Relaxed structures: ScPd2Sn

In ScPd2Sn, every Sc atom was replaced by Ti or Lu. Each began in the structure of ScPd2Sn, and the atoms and the lattice relaxed within its symmetry.

ScPd2Sn (Fm-3m), relaxed in OFR2 (VASP):
{"group": "Fm-3m", "cell": {"a": 6.506}, "sites": [["Pd", "8c", 0.25, 0.25, 0.25], ["Sc", "4a", 0, 0, 0], ["Sn", "4b", 0, 0, 0.5]]}

TiPd2Sn (Fm-3m), relaxed in r2SCAN+SOC (our DFT code):
{"group": "Fm-3m", "cell": {"a": 6.417}, "sites": [["Pd", "8c", 0.25, 0.25, 0.25], ["Sn", "4b", 0, 0, 0.5], ["Ti", "4a", 0, 0, 0]]}

TiPd2Sn (Fm-3m), relaxed in OFR2 (VASP):
{"group": "Fm-3m", "cell": {"a": 6.389}, "sites": [["Pd", "8c", 0.25, 0.25, 0.25], ["Sn", "4b", 0, 0, 0.5], ["Ti", "4a", 0, 0, 0]]}

LuPd2Sn (Fm-3m), relaxed in r2SCAN (our DFT code):
{"group": "Fm-3m", "cell": {"a": 6.665}, "sites": [["Lu", "4a", 0, 0, 0], ["Pd", "8c", 0.25, 0.25, 0.25], ["Sn", "4b", 0, 0, 0.5]]}

LuPd2Sn (Fm-3m), relaxed in r2SCAN+SOC (our DFT code):
{"group": "Fm-3m", "cell": {"a": 6.662}, "sites": [["Lu", "4a", 0, 0, 0], ["Pd", "8c", 0.25, 0.25, 0.25], ["Sn", "4b", 0, 0, 0.5]]}

LuPd2Sn (Fm-3m), relaxed in OFR2 (VASP):
{"group": "Fm-3m", "cell": {"a": 6.627}, "sites": [["Lu", "4a", 0, 0, 0], ["Pd", "8c", 0.25, 0.25, 0.25], ["Sn", "4b", 0, 0, 0.5]]}

LuPd2Sn (Fm-3m), held on the lattice of ScPd2Sn, relaxed in r2SCAN (our DFT code):
{"group": "Fm-3m", "cell": {"a": 6.539}, "sites": [["Lu", "4a", 0, 0, 0], ["Pd", "8c", 0.25, 0.25, 0.25], ["Sn", "4b", 0, 0, 0.5]]}

LuPd2Sn (Fm-3m), held on the lattice of ScPd2Sn, relaxed in PBEsol (our DFT code):
{"group": "Fm-3m", "cell": {"a": 6.493}, "sites": [["Lu", "4a", 0, 0, 0], ["Pd", "8c", 0.25, 0.25, 0.25], ["Sn", "4b", 0, 0, 0.5]]}

LuPd2Sn (Fm-3m), held on the lattice of ScPd2Sn, relaxed in LDA (VASP):
{"group": "Fm-3m", "cell": {"a": 6.44}, "sites": [["Lu", "4a", 0, 0, 0], ["Pd", "8c", 0.25, 0.25, 0.25], ["Sn", "4b", 0, 0, 0.5]]}

LuPd2Sn (Fm-3m), held on the lattice of ScPd2Sn, relaxed in r2SCAN+SOC (our DFT code):
{"group": "Fm-3m", "cell": {"a": 6.538}, "sites": [["Lu", "4a", 0, 0, 0], ["Pd", "8c", 0.25, 0.25, 0.25], ["Sn", "4b", 0, 0, 0.5]]}

LuPd2Sn (Fm-3m), held on the lattice of ScPd2Sn, relaxed in OFR2 (VASP):
{"group": "Fm-3m", "cell": {"a": 6.506}, "sites": [["Lu", "4a", 0, 0, 0], ["Pd", "8c", 0.25, 0.25, 0.25], ["Sn", "4b", 0, 0, 0.5]]}
